Relaxed structures from a DFT study of Cu on Al's site in AlF3 (R-3c)

They can include metastable forms and reference structures, such as a clean host or a free molecule. Learned potentials proposed many of the starting structures, and made any amorphous part.

A periodic cell (Al37CuF114, charge +2), relaxed in r2SCAN:
152
Lattice="0 0 -12.4844 7.326 9.8692 4.1615 12.21 -1.4099 -4.1615" pbc="T T T"
F 12.798 -0.033 -15.59
Al 12.175 1.456 -14.529
F 6.301 0.344 -13.531
F 11.204 0.332 -13.543
F 13.624 1.048 -13.549
F 8.758 1.057 -13.529
F 11.77 2.839 -13.51
Al 4.884 -0.005 -12.483
Al 9.77 0.012 -12.476
Al 12.21 4.253 -12.465
F 10.78 -1.063 -11.45
F 8.332 -0.361 -11.466
F 3.409 -0.337 -11.464
F 5.283 1.405 -11.452
F 8.336 3.15 -11.455
F 5.894 3.886 -11.455
F 10.194 1.414 -11.445
F 3.444 3.158 -11.445
F 13.219 3.165 -11.442
F 10.781 3.897 -11.427
F 15.667 3.908 -11.436
F 12.634 5.65 -11.429
F 15.695 7.401 -11.443
F 18.046 8.28 -11.423
Al 4.878 2.824 -10.412
Al 9.759 2.825 -10.404
Al 14.651 2.829 -10.404
Al 17.072 6.999 -10.369
Al 12.21 7.055 -10.395
F 2.011 0 -9.381
F 6.902 0.007 -9.382
F 11.795 0.002 -9.358
F 13.648 1.748 -9.362
F 3.861 1.756 -9.367
F 8.753 1.752 -9.364
F 6.307 2.487 -9.378
F 4.473 4.241 -9.371
F 9.333 4.244 -9.372
F 14.224 4.225 -9.352
F 6.323 6.016 -9.365
F 11.185 5.997 -9.354
F 13.64 6.707 -9.353
F 11.784 8.466 -9.361
F 16.698 8.457 -9.387
F 11.181 2.473 -9.343
F 16.076 5.956 -9.348
F 8.738 6.748 -9.343
Al 2.45 1.401 -8.315
Al 7.307 1.422 -8.343
Al 12.222 1.413 -8.332
Al 4.879 5.643 -8.322
Al 9.763 5.636 -8.324
Al 14.632 5.629 -8.304
F 3.453 0.332 -7.284
F 8.311 0.334 -7.297
F 13.216 0.332 -7.265
F 10.788 1.045 -7.259
F 1.015 1.064 -7.288
F 5.886 1.071 -7.297
F 2.848 2.832 -7.303
F 7.743 2.82 -7.293
F 12.62 2.812 -7.278
F 5.901 4.591 -7.291
F 10.773 4.584 -7.274
F 15.654 4.57 -7.265
F 8.339 5.307 -7.285
F 13.209 5.296 -7.269
F 15.068 7.045 -7.28
F 5.329 7.086 -7.303
F 10.162 7.073 -7.281
F 8.226 8.67 -7.266
F 13.201 8.796 -7.273
Al 9.712 -0.007 -6.278
Al 7.33 4.233 -6.25
Al 0 0 -6.242
Al 4.891 0.005 -6.243
Al 12.205 4.226 -6.234
Al 9.823 8.466 -6.206
Al 14.644 8.454 -6.242
F 6.334 -0.337 -5.211
F 11.309 -0.211 -5.218
F 4.467 1.414 -5.205
F 9.374 1.386 -5.204
F 14.206 1.373 -5.182
F 6.326 3.163 -5.216
F 11.196 3.153 -5.2
F 3.881 3.889 -5.22
F 8.762 3.874 -5.21
F 13.634 3.868 -5.193
F 6.915 5.647 -5.206
F 11.793 5.639 -5.192
F 16.688 5.627 -5.182
F 8.747 7.414 -5.226
F 13.65 7.387 -5.188
F 18.52 7.395 -5.197
F 6.319 8.127 -5.22
F 11.225 8.125 -5.188
F 16.082 8.127 -5.201
Al 4.903 2.83 -4.181
Al 9.772 2.822 -4.16
Al 14.657 2.816 -4.163
Al 7.314 7.045 -4.153
Al 17.085 7.057 -4.17
Al 12.229 7.037 -4.142
F 2.838 0.002 -3.098
F 7.751 -0.007 -3.124
F 10.797 1.71 -3.141
F 5.896 1.752 -3.131
F 13.213 2.443 -3.12
F 3.459 2.503 -3.136
F 8.35 2.462 -3.131
F 5.312 4.234 -3.133
F 10.202 4.215 -3.113
F 15.062 4.218 -3.114
F 8.355 5.986 -3.142
F 13.229 5.973 -3.106
F 5.887 6.711 -3.122
F 10.782 6.707 -3.121
F 15.674 6.703 -3.117
F 7.74 8.457 -3.126
F 12.633 8.452 -3.103
F 17.524 8.459 -3.103
Al 7.325 1.403 -2.089
Al 2.464 1.46 -2.116
Al 4.884 5.63 -2.081
Al 9.776 5.634 -2.081
Al 14.657 5.635 -2.073
F 1.49 0.178 -1.062
F 6.902 2.809 -1.056
F 8.754 4.563 -1.058
F 3.84 1.058 -1.042
F 3.868 4.551 -1.048
F 13.641 4.572 -1.03
F 6.317 5.294 -1.042
F 11.2 5.309 -1.03
F 16.092 5.301 -1.039
F 9.341 7.045 -1.04
F 14.252 7.053 -1.033
F 11.203 8.819 -1.019
F 16.127 8.796 -1.02
F 8.755 9.522 -1.035
Cu 0 0 0
Al 7.325 4.206 -0.02
Al 9.765 8.447 -0.008
Al 14.652 8.464 -0.002
F 7.765 5.62 1.026
F 10.777 7.402 1.044
F 13.234 8.115 1.047
F 5.911 7.411 1.064
F 8.331 8.127 1.059
Al 7.36 7.003 2.044
F 6.737 8.492 3.106

A periodic cell (Al37CuF114, charge -1, atomic moments summing to 1 μB), relaxed in r2SCAN:
152
Lattice="0 0 -12.4844 7.326 9.8692 4.1615 12.21 -1.4099 -4.1615" pbc="T T T"
F 12.748 0.042 -15.546
Al 12.215 1.395 -14.569
F 6.331 0.334 -13.509
F 11.185 0.34 -13.515
F 8.755 1.065 -13.52
F 13.639 1.102 -13.476
F 11.783 2.819 -13.527
Al 4.872 0.007 -12.486
Al 9.759 -0.008 -12.478
Al 12.21 4.225 -12.492
F 10.776 3.892 -11.454
F 12.629 5.639 -11.452
F 10.779 -1.065 -11.435
F 3.455 -0.356 -11.446
F 8.332 -0.315 -11.41
F 5.299 1.411 -11.43
F 10.183 1.412 -11.442
F 3.451 3.164 -11.436
F 8.337 3.165 -11.438
F 13.225 3.164 -11.448
F 5.894 3.888 -11.44
F 15.662 3.885 -11.448
F 15.582 7.347 -11.411
F 17.911 8.22 -11.344
Al 4.879 2.824 -10.398
Al 9.773 2.824 -10.404
Al 14.655 2.817 -10.406
Al 12.211 7.055 -10.412
Al 17.066 7.067 -10.385
F 6.894 0.003 -9.359
F 11.795 0 -9.371
F 3.872 1.756 -9.359
F 8.752 1.763 -9.365
F 13.641 1.754 -9.369
F 6.312 2.484 -9.359
F 11.221 2.493 -9.395
F 4.462 4.231 -9.354
F 9.354 4.235 -9.364
F 14.229 4.225 -9.364
F 6.317 5.949 -9.374
F 11.199 5.983 -9.378
F 8.758 6.711 -9.356
F 13.635 6.703 -9.364
F 11.795 8.465 -9.373
F 2.039 -0.01 -9.348
F 16.077 5.958 -9.35
F 16.594 8.424 -9.261
Al 2.438 1.405 -8.325
Al 7.323 1.414 -8.322
Al 12.204 1.408 -8.325
Al 14.647 5.637 -8.322
Al 4.893 5.654 -8.32
Al 9.775 5.651 -8.319
F 10.709 1.12 -7.382
F 3.458 0.343 -7.279
F 8.314 0.336 -7.292
F 13.23 0.351 -7.301
F 1.011 1.064 -7.281
F 5.891 1.072 -7.284
F 2.87 2.811 -7.27
F 7.741 2.827 -7.283
F 12.628 2.817 -7.285
F 10.78 4.548 -7.295
F 5.9 4.582 -7.274
F 15.656 4.567 -7.278
F 8.347 5.302 -7.277
F 13.216 5.294 -7.284
F 15.058 7.049 -7.279
F 5.287 7.058 -7.278
F 13.221 8.804 -7.284
F 10.274 6.999 -7.25
F 8.343 8.58 -7.179
Al 9.766 0.035 -6.254
Al 0 0 -6.242
Al 4.889 -0.005 -6.244
Al 7.333 4.239 -6.238
Al 12.203 4.221 -6.246
Al 9.77 8.424 -6.231
Al 14.647 8.465 -6.241
F 11.192 -0.121 -5.305
F 6.315 -0.344 -5.2
F 4.478 1.41 -5.205
F 14.249 1.401 -5.206
F 9.262 1.46 -5.234
F 6.32 3.166 -5.2
F 11.189 3.158 -5.208
F 3.88 3.892 -5.206
F 8.756 3.912 -5.189
F 13.636 3.877 -5.211
F 6.908 5.643 -5.199
F 11.795 5.632 -5.201
F 16.666 5.648 -5.215
F 13.644 7.387 -5.2
F 18.525 7.395 -5.203
F 6.305 8.108 -5.183
F 11.222 8.123 -5.192
F 16.078 8.116 -5.206
F 8.826 7.34 -5.102
Al 4.889 2.822 -4.162
Al 9.761 2.808 -4.165
Al 14.643 2.805 -4.165
Al 12.213 7.045 -4.162
Al 7.332 7.052 -4.159
Al 17.098 7.055 -4.159
F 2.942 0.036 -3.223
F 7.741 -0.005 -3.111
F 10.777 1.748 -3.128
F 5.901 1.756 -3.12
F 3.459 2.501 -3.135
F 8.337 2.476 -3.106
F 13.219 2.511 -3.11
F 5.306 4.234 -3.121
F 10.182 4.225 -3.121
F 15.074 4.228 -3.13
F 8.315 5.967 -3.089
F 13.223 5.975 -3.125
F 5.895 6.705 -3.115
F 10.784 6.697 -3.12
F 15.664 6.703 -3.125
F 7.741 8.459 -3.113
F 12.642 8.456 -3.125
F 17.497 8.469 -3.136
Al 2.469 1.393 -2.099
Al 7.325 1.405 -2.072
Al 4.881 5.643 -2.078
Al 9.763 5.635 -2.081
Al 14.657 5.636 -2.087
F 1.624 0.239 -1.14
F 3.954 1.112 -1.073
F 14.236 7.049 -1.054
F 11.204 8.775 -1.074
F 6.907 2.82 -1.032
F 3.873 4.574 -1.036
F 8.76 4.568 -1.03
F 13.642 4.571 -1.044
F 6.311 5.295 -1.036
F 11.199 5.295 -1.046
F 16.085 5.295 -1.049
F 9.353 7.048 -1.043
F 16.08 8.815 -1.039
F 8.757 9.525 -1.05
Cu 0 0 0
Al 7.326 4.235 0.008
Al 9.777 8.467 -0.007
Al 14.664 8.453 0.002
F 7.753 5.641 1.042
F 5.896 7.357 0.992
F 10.781 7.394 1.035
F 8.351 8.119 1.03
F 13.205 8.125 1.025
Al 7.321 7.065 2.085
F 6.788 8.417 3.062

A periodic cell (Al37CuF114, charge +1, atomic moments summing to 1 μB), relaxed in r2SCAN:
152
Lattice="0 0 -12.4844 7.326 9.8692 4.1615 12.21 -1.4099 -4.1615" pbc="T T T"
F 12.757 0.017 -15.566
Al 12.206 1.426 -14.55
F 6.312 0.348 -13.519
F 11.199 0.342 -13.527
F 8.756 1.062 -13.524
F 13.636 1.086 -13.504
F 11.781 2.829 -13.521
Al 4.878 0.002 -12.485
Al 9.768 0.003 -12.482
Al 12.211 4.236 -12.479
F 3.427 -0.345 -11.461
F 5.894 3.882 -11.45
F 10.781 -1.062 -11.443
F 8.335 -0.347 -11.448
F 5.288 1.407 -11.44
F 10.182 1.411 -11.442
F 3.448 3.165 -11.44
F 8.337 3.16 -11.446
F 13.225 3.166 -11.444
F 10.781 3.888 -11.442
F 15.669 3.893 -11.443
F 12.626 5.64 -11.438
F 15.656 7.382 -11.434
F 18.028 8.22 -11.406
Al 4.879 2.823 -10.404
Al 9.765 2.824 -10.403
Al 14.656 2.824 -10.405
Al 17.082 7.036 -10.389
Al 12.21 7.053 -10.403
F 2.022 0.005 -9.37
F 6.908 0.005 -9.372
F 11.799 0.004 -9.367
F 3.868 1.759 -9.36
F 8.754 1.761 -9.361
F 13.642 1.758 -9.361
F 6.311 2.479 -9.369
F 11.197 2.479 -9.364
F 4.469 4.232 -9.362
F 9.348 4.241 -9.369
F 14.234 4.23 -9.363
F 6.319 5.971 -9.372
F 11.192 5.993 -9.362
F 16.083 5.971 -9.353
F 8.743 6.727 -9.351
F 13.638 6.705 -9.361
F 11.795 8.467 -9.369
F 16.667 8.45 -9.349
Al 2.443 1.411 -8.319
Al 7.319 1.414 -8.329
Al 12.212 1.412 -8.327
Al 4.889 5.644 -8.323
Al 9.766 5.646 -8.323
Al 14.645 5.636 -8.318
F 3.455 0.343 -7.281
F 8.324 0.335 -7.289
F 13.219 0.342 -7.278
F 1.015 1.062 -7.282
F 5.892 1.065 -7.29
F 10.763 1.067 -7.303
F 2.861 2.82 -7.278
F 7.738 2.82 -7.285
F 12.621 2.816 -7.281
F 5.898 4.582 -7.28
F 10.78 4.577 -7.284
F 15.659 4.571 -7.278
F 8.341 5.296 -7.282
F 13.217 5.292 -7.281
F 10.194 7.047 -7.269
F 15.062 7.047 -7.28
F 5.313 7.069 -7.293
F 13.211 8.803 -7.278
F 8.284 8.683 -7.244
Al 9.75 0.002 -6.259
Al 0 0 -6.242
Al 4.888 0 -6.241
Al 7.329 4.231 -6.243
Al 12.207 4.228 -6.241
Al 9.786 8.458 -6.226
Al 14.647 8.459 -6.243
F 6.324 -0.344 -5.206
F 11.251 -0.224 -5.24
F 4.474 1.412 -5.205
F 9.341 1.412 -5.215
F 14.223 1.39 -5.191
F 6.318 3.167 -5.203
F 11.195 3.163 -5.202
F 3.877 3.888 -5.206
F 8.756 3.882 -5.2
F 13.637 3.878 -5.204
F 6.915 5.643 -5.203
F 11.797 5.64 -5.2
F 16.675 5.639 -5.206
F 8.773 7.392 -5.182
F 13.644 7.395 -5.194
F 18.52 7.397 -5.203
F 6.316 8.117 -5.207
F 11.212 8.124 -5.195
F 16.081 8.116 -5.204
Al 4.891 2.823 -4.167
Al 9.77 2.813 -4.162
Al 14.647 2.816 -4.161
Al 7.324 7.048 -4.158
Al 12.216 7.045 -4.155
Al 17.092 7.049 -4.166
F 2.869 0.01 -3.136
F 7.741 -0.007 -3.115
F 10.792 1.732 -3.133
F 5.897 1.754 -3.124
F 3.453 2.489 -3.131
F 8.343 2.466 -3.123
F 13.216 2.488 -3.112
F 5.302 4.23 -3.122
F 10.187 4.218 -3.116
F 15.067 4.227 -3.123
F 8.339 5.98 -3.12
F 13.225 5.98 -3.116
F 5.893 6.701 -3.124
F 10.782 6.699 -3.124
F 15.668 6.701 -3.125
F 7.737 8.455 -3.117
F 12.627 8.454 -3.112
F 17.513 8.454 -3.114
Al 2.454 1.423 -2.095
Al 7.325 1.406 -2.082
Al 4.88 5.636 -2.08
Al 9.77 5.635 -2.081
Al 14.657 5.636 -2.08
F 1.508 0.24 -1.078
F 3.88 1.077 -1.051
F 6.909 2.819 -1.047
F 3.866 4.566 -1.042
F 8.755 4.572 -1.042
F 13.642 4.577 -1.034
F 6.311 5.293 -1.041
F 11.199 5.299 -1.038
F 16.088 5.294 -1.044
F 9.354 7.049 -1.043
F 14.248 7.052 -1.044
F 11.201 8.807 -1.036
F 16.109 8.804 -1.024
F 8.755 9.521 -1.042
Cu 0 0 0
Al 7.324 4.223 -0.005
Al 9.767 8.456 -0.002
Al 14.658 8.457 0
F 7.755 5.63 1.036
F 5.9 7.373 1.019
F 10.78 7.397 1.04
F 8.337 8.117 1.043
F 13.224 8.111 1.034
Al 7.329 7.033 2.065
F 6.779 8.443 3.081

A periodic cell (Al15CuF48, charge +2), relaxed in HSE06:
64
Lattice="-4.884 -8.4593 0 -9.768 0 0 -4.884 -2.8198 -8.323" pbc="T T T"
F -9.131 -9.985 -7.31
F -14.276 -9.889 -7.285
F -16.058 -8.075 -7.286
F -11.142 -8.15 -7.323
F -13.597 -7.438 -7.285
F -8.743 -7.442 -7.269
F -11.819 -5.632 -7.269
F -6.901 -5.594 -7.321
F -13.821 -4.017 -7.311
F -8.714 -3.87 -7.268
F -11.236 -3.198 -7.323
F -6.31 -2.936 -7.295
Al -14.644 -8.467 -6.242
Al -9.802 -8.381 -6.186
Al -7.374 -4.318 -6.183
Al -12.104 -4.245 -6.186
F -15.68 -9.509 -5.198
F -10.776 -9.519 -5.231
F -13.223 -8.844 -5.197
F -8.369 -8.832 -5.228
F -15.028 -7.047 -5.199
F -10.264 -7.014 -5.194
F -8.325 -5.404 -5.194
F -13.213 -5.259 -5.229
F -5.903 -4.592 -5.226
F -10.689 -4.528 -5.194
F -7.701 -2.851 -5.225
F -12.602 -2.833 -5.23
Al -14.643 -5.647 -4.165
Al -9.759 -5.648 -4.165
Al -12.201 -1.418 -4.165
Al -7.317 -1.418 -4.165
F -6.916 -8.462 -3.102
F -11.819 -8.444 -3.104
F -8.829 -6.767 -3.136
F -13.616 -6.703 -3.104
F -6.305 -6.035 -3.101
F -11.194 -5.892 -3.137
F -9.254 -4.282 -3.137
F -4.49 -4.248 -3.132
F -11.15 -2.463 -3.104
F -6.296 -2.451 -3.133
F -8.743 -1.776 -3.099
F -3.838 -1.786 -3.133
Al -7.414 -7.05 -2.145
Al -12.145 -6.977 -2.147
Al -9.717 -2.916 -2.146
Al -4.875 -2.828 -2.088
F -10.805 -7.425 -1.062
F -7.699 -5.663 -1.062
F -10.775 -3.853 -1.062
F -13.212 -8.357 -1.032
F -8.283 -8.096 -1.008
F -5.694 -7.274 -1.021
F -12.618 -5.701 -1.01
F -5.922 -3.857 -1.046
F -3.461 -3.22 -1.045
F -8.376 -3.145 -1.008
F -5.243 -1.406 -1.046
F -10.386 -1.311 -1.022
Al -12.201 -4.237 -0.004
Al -7.317 -4.238 -0.004
Cu -9.766 -0.01 -0.003
Al -4.875 -0.008 -0.004

A periodic cell (Al15CuF48, charge +1, net moment 1 μB), relaxed in HSE06:
64
Lattice="-4.884 -8.4593 0 -9.768 0 0 -4.884 -2.8198 -8.323" pbc="T T T"
F -14.266 -9.879 -7.28
F -9.23 -9.897 -7.275
F -16.063 -8.079 -7.282
F -11.164 -8.117 -7.303
F -13.614 -7.418 -7.285
F -8.743 -7.424 -7.27
F -11.827 -5.615 -7.281
F -6.927 -5.608 -7.303
F -13.759 -3.961 -7.309
F -8.784 -3.881 -7.253
F -11.247 -3.168 -7.325
F -6.38 -3.063 -7.245
Al -14.648 -8.46 -6.241
Al -9.783 -8.429 -6.21
Al -12.142 -4.218 -6.212
Al -7.361 -4.247 -6.219
F -15.682 -9.502 -5.199
F -10.787 -9.534 -5.235
F -13.23 -8.828 -5.202
F -8.359 -8.798 -5.182
F -15.04 -7.043 -5.198
F -10.218 -7.029 -5.203
F -8.339 -5.335 -5.196
F -13.237 -5.245 -5.239
F -5.921 -4.593 -5.197
F -10.743 -4.543 -5.196
F -12.626 -2.808 -5.241
F -7.753 -2.841 -5.173
Al -14.65 -5.64 -4.163
Al -9.766 -5.64 -4.163
Al -12.208 -1.41 -4.163
Al -7.324 -1.41 -4.163
F -11.779 -8.438 -3.152
F -6.905 -8.471 -3.084
F -13.611 -6.686 -3.128
F -8.788 -6.736 -3.129
F -6.295 -6.034 -3.086
F -11.192 -5.944 -3.129
F -9.313 -4.25 -3.122
F -4.491 -4.236 -3.127
F -11.172 -2.481 -3.143
F -6.302 -2.452 -3.123
F -3.849 -1.777 -3.126
F -8.745 -1.746 -3.091
Al -7.389 -7.061 -2.114
Al -12.17 -7.032 -2.107
Al -9.749 -2.85 -2.115
Al -4.883 -2.819 -2.084
F -13.152 -8.216 -1.08
F -10.748 -7.398 -1.072
F -10.788 -3.855 -1.055
F -10.302 -1.382 -1.051
F -8.285 -8.111 -1
F -5.772 -7.319 -1.016
F -12.605 -5.671 -1.022
F -7.704 -5.665 -1.044
F -5.918 -3.861 -1.041
F -8.367 -3.162 -1.023
F -3.469 -3.2 -1.043
F -5.266 -1.4 -1.046
Al -12.208 -4.23 -0.001
Al -7.324 -4.23 -0.001
Cu -9.766 0 -0.001
Al -4.882 0 -0.001

A periodic cell (Al15CuF48, net moment 2 μB), relaxed in HSE06:
64
Lattice="-4.884 -8.4593 0 -9.768 0 0 -4.884 -2.8198 -8.323" pbc="T T T"
F -14.253 -9.875 -7.278
F -9.248 -9.85 -7.253
F -16.074 -8.097 -7.278
F -11.174 -8.129 -7.305
F -13.624 -7.409 -7.28
F -8.746 -7.376 -7.27
F -11.78 -5.657 -7.268
F -6.907 -5.615 -7.305
F -13.671 -3.983 -7.253
F -8.773 -3.887 -7.269
F -11.218 -3.177 -7.306
F -6.378 -3.086 -7.252
Al -14.65 -8.459 -6.243
Al -9.762 -8.448 -6.235
Al -12.2 -4.239 -6.235
Al -7.335 -4.232 -6.235
F -15.672 -9.51 -5.203
F -10.785 -9.53 -5.223
F -13.227 -8.82 -5.205
F -8.346 -8.784 -5.17
F -15.047 -7.047 -5.205
F -10.198 -7.043 -5.204
F -13.198 -5.295 -5.169
F -8.333 -5.312 -5.203
F -10.765 -4.563 -5.204
F -5.887 -4.578 -5.223
F -12.624 -2.81 -5.223
F -7.753 -2.838 -5.17
Al -14.65 -5.64 -4.163
Al -9.766 -5.64 -4.163
Al -12.208 -1.41 -4.163
Al -7.324 -1.41 -4.163
F -11.779 -8.441 -3.156
F -6.334 -5.983 -3.156
F -11.186 -2.496 -3.155
F -6.908 -8.469 -3.101
F -13.645 -6.701 -3.103
F -8.767 -6.716 -3.121
F -11.198 -5.967 -3.122
F -9.334 -4.236 -3.122
F -4.484 -4.232 -3.12
F -6.304 -2.459 -3.121
F -3.859 -1.77 -3.122
F -8.746 -1.75 -3.102
Al -12.196 -7.047 -2.091
Al -7.331 -7.041 -2.09
Al -9.77 -2.831 -2.09
Al -4.882 -2.82 -2.083
F -13.154 -8.193 -1.073
F -10.759 -7.392 -1.057
F -5.861 -7.296 -1.073
F -7.751 -5.622 -1.057
F -10.786 -3.903 -1.056
F -10.284 -1.429 -1.073
F -8.314 -8.103 -1.02
F -12.625 -5.664 -1.021
F -5.907 -3.871 -1.046
F -8.357 -3.15 -1.021
F -3.457 -3.183 -1.048
F -5.279 -1.404 -1.048
Al -12.208 -4.23 -0.001
Al -7.324 -4.23 -0.001
Cu -9.766 0 -0.001
Al -4.882 0 -0.001

A periodic cell (Al15CuF48, charge -1, net moment 1 μB), relaxed in HSE06:
64
Lattice="-4.884 -8.4593 0 -9.768 0 0 -4.884 -2.8198 -8.323" pbc="T T T"
F -14.247 -9.875 -7.271
F -16.074 -8.1 -7.275
F -11.188 -8.137 -7.307
F -13.627 -7.402 -7.274
F -8.748 -7.365 -7.272
F -6.926 -5.629 -7.294
F -8.829 -3.918 -7.253
F -11.211 -3.177 -7.304
F -9.232 -9.821 -7.228
F -11.722 -5.696 -7.249
F -13.628 -4.1 -7.183
F -6.503 -3.067 -7.192
Al -9.76 -8.473 -6.252
Al -14.648 -8.46 -6.245
Al -12.209 -4.26 -6.239
Al -7.345 -4.212 -6.236
F -15.671 -9.505 -5.206
F -10.793 -9.545 -5.229
F -13.229 -8.825 -5.212
F -8.348 -8.775 -5.155
F -15.041 -7.051 -5.21
F -10.19 -7.05 -5.211
F -8.336 -5.311 -5.2
F -10.761 -4.566 -5.202
F -5.881 -4.582 -5.225
F -12.609 -2.815 -5.208
F -13.155 -5.326 -5.104
F -7.8 -2.86 -5.104
Al -14.649 -5.639 -4.163
Al -9.766 -5.639 -4.163
Al -12.208 -1.41 -4.163
Al -7.324 -1.41 -4.163
F -11.733 -8.42 -3.222
F -6.376 -5.954 -3.221
F -11.184 -2.502 -3.17
F -6.922 -8.464 -3.117
F -13.651 -6.698 -3.1
F -8.771 -6.714 -3.124
F -11.196 -5.968 -3.126
F -9.341 -4.23 -3.115
F -4.49 -4.228 -3.115
F -6.303 -2.455 -3.113
F -3.86 -1.773 -3.119
F -8.739 -1.733 -3.096
Al -12.187 -7.067 -2.089
Al -7.323 -7.019 -2.087
Al -9.771 -2.807 -2.074
Al -4.884 -2.819 -2.08
F -13.029 -8.212 -1.133
F -10.703 -7.362 -1.072
F -5.904 -7.18 -1.143
F -7.81 -5.583 -1.076
F -10.784 -3.913 -1.053
F -5.905 -3.877 -1.051
F -3.457 -3.179 -1.05
F -10.299 -1.458 -1.098
F -5.285 -1.404 -1.054
F -8.32 -8.102 -1.022
F -12.606 -5.65 -1.031
F -8.344 -3.142 -1.018
Al -12.208 -4.23 -0.001
Al -7.324 -4.23 -0.001
Cu -9.766 0 -0.001
Al -4.882 0 -0.001

A periodic cell (Al15CuF48, charge -2), relaxed in HSE06:
64
Lattice="-4.884 -8.4593 0 -9.768 0 0 -4.884 -2.8198 -8.323" pbc="T T T"
Cu -9.767 -11.276 -8.32
F -14.251 -9.879 -7.263
F -16.079 -8.094 -7.262
F -11.174 -8.13 -7.309
F -13.621 -7.405 -7.264
F -6.908 -5.615 -7.31
F -11.218 -3.178 -7.312
F -9.045 -9.696 -7.151
F -8.746 -7.265 -7.247
F -11.685 -5.712 -7.246
F -13.638 -4.24 -7.152
F -8.868 -3.943 -7.249
F -6.615 -2.987 -7.154
Al -14.65 -8.461 -6.249
Al -9.728 -8.457 -6.246
Al -12.223 -4.263 -6.246
Al -7.345 -4.198 -6.248
F -15.679 -9.494 -5.213
F -10.791 -9.545 -5.235
F -13.236 -8.835 -5.217
F -15.028 -7.049 -5.216
F -10.202 -7.041 -5.205
F -8.333 -5.315 -5.205
F -10.761 -4.561 -5.205
F -5.869 -4.577 -5.239
F -12.635 -2.797 -5.237
F -8.346 -8.701 -5.054
F -13.128 -5.335 -5.054
F -7.819 -2.88 -5.055
Al -14.65 -5.639 -4.163
Al -9.766 -5.639 -4.162
Al -12.209 -1.41 -4.163
Al -7.324 -1.41 -4.163
F -11.714 -8.4 -3.27
F -6.405 -5.945 -3.275
F -11.185 -2.574 -3.268
F -6.897 -8.482 -3.089
F -13.663 -6.704 -3.089
F -8.771 -6.718 -3.121
F -11.199 -5.964 -3.12
F -9.329 -4.239 -3.12
F -4.504 -4.23 -3.11
F -6.296 -2.444 -3.107
F -3.853 -1.785 -3.112
F -8.74 -1.734 -3.091
Al -12.189 -7.079 -2.077
Al -7.308 -7.016 -2.079
Al -9.802 -2.823 -2.079
Al -4.882 -2.819 -2.077
F -12.921 -8.292 -1.174
F -5.891 -7.042 -1.178
F -10.482 -1.582 -1.173
F -10.666 -7.339 -1.077
F -7.845 -5.568 -1.079
F -10.786 -4.01 -1.076
F -5.91 -3.874 -1.061
F -3.453 -3.183 -1.063
F -5.28 -1.4 -1.062
F -8.313 -8.102 -1.014
F -12.626 -5.665 -1.015
F -8.355 -3.15 -1.016
Al -12.208 -4.23 -0.001
Al -7.323 -4.231 -0.001
Al -4.881 0 -0.001

A periodic cell (Al15CuF48, charge -4), relaxed in HSE06:
64
Lattice="-4.884 -8.4593 0 -9.768 0 0 -4.884 -2.8198 -8.323" pbc="T T T"
Al -12.255 -7.025 -8.296
F -11.245 -8.102 -7.252
F -13.686 -7.452 -7.27
F -8.781 -7.339 -7.251
F -6.961 -5.705 -7.317
F -8.873 -3.992 -7.253
F -11.18 -3.221 -7.335
F -14.253 -9.898 -7.248
F -16.124 -8.137 -7.247
F -13.66 -4.047 -7.23
F -9.127 -9.797 -7.114
F -11.855 -5.728 -7.141
F -6.489 -3.136 -7.037
Al -9.773 -8.517 -6.253
Al -12.289 -4.208 -6.279
Al -14.697 -8.509 -6.246
Al -7.399 -4.277 -6.248
F -15.698 -9.618 -5.305
F -10.297 -7.077 -5.271
F -10.866 -9.583 -5.243
F -13.287 -8.861 -5.194
F -15.042 -7.096 -5.227
F -8.412 -5.354 -5.242
F -5.974 -4.683 -5.199
F -10.836 -4.599 -5.199
F -12.657 -2.794 -5.238
F -8.396 -8.737 -5.083
F -13.242 -5.294 -5.117
F -7.899 -2.904 -5.077
Al -9.822 -5.729 -4.15
Al -4.913 -5.673 -4.15
Al -7.385 -1.454 -4.167
Al -2.449 -1.408 -4.156
F -11.747 -8.452 -3.279
F -11.233 -2.671 -3.265
F -6.747 -8.625 -3.217
F -8.934 -6.768 -3.192
F -6.356 -6.051 -3.239
F -4.546 -4.174 -3.204
F -6.335 -2.479 -3.167
F -13.629 -6.739 -3.146
F -11.314 -5.979 -3.146
F -9.37 -4.27 -3.146
F -8.788 -1.786 -3.071
F -3.88 -1.82 -3.142
Al -12.194 -7.147 -2.059
Al -9.879 -2.912 -2.092
Al -4.919 -2.811 -2.094
Al -6.29 -6.765 -1.505
F -12.87 -8.394 -1.15
F -5.184 -5.433 -1.219
F -5.261 -1.311 -1.181
F -10.678 -7.32 -1.072
F -10.859 -4.14 -1.112
F -3.51 -3.245 -1.074
F -12.588 -5.774 -0.968
F -7.68 -5.555 -1.04
F -8.492 -3.227 -0.987
F -10.53 -1.786 -1.048
F -8.307 -8.163 -0.92
F -6.114 -3.422 -0.95
Cu -5.212 -8.293 -0.423
Al -9.71 -8.453 -0.057
Al -2.498 -4.307 -0.018
